Relaxed structures: Ta2MoLi

In Ta2MoLi, every Li atom was replaced by Ga, Cd, In or Hg. Each began in the structure of Ta2MoLi, and the atoms and the lattice relaxed within its symmetry.

Ta2MoGa (Fm-3m), held on the lattice of Ta2MoLi, relaxed in PBEsol (GPAW):
{"group": "Fm-3m", "cell": {"a": 6.345}, "sites": [["Ga", "4a", 0, 0, 0], ["Mo", "4b", 0, 0, 0.5], ["Ta", "8c", 0.25, 0.25, 0.25]]}
